Relaxed structures: Si3N4

In Si3N4, a fraction x of the Si atoms was replaced by Ge. Every composition used one cell of 14 atoms with 6 of these sites, and the atoms and the lattice relaxed.

Si2GeN4 (Fd-3m), relaxed in PBEsol (GPAW):
{"group": "Fd-3m", "origin": 2, "cell": {"a": 7.922}, "sites": [["Ge", "8b", 0.125, 0.125, 0.625], ["N", "32e", 0.0117, 0.0117, 0.2383], ["Si", "16c", 0, 0, 0]]}
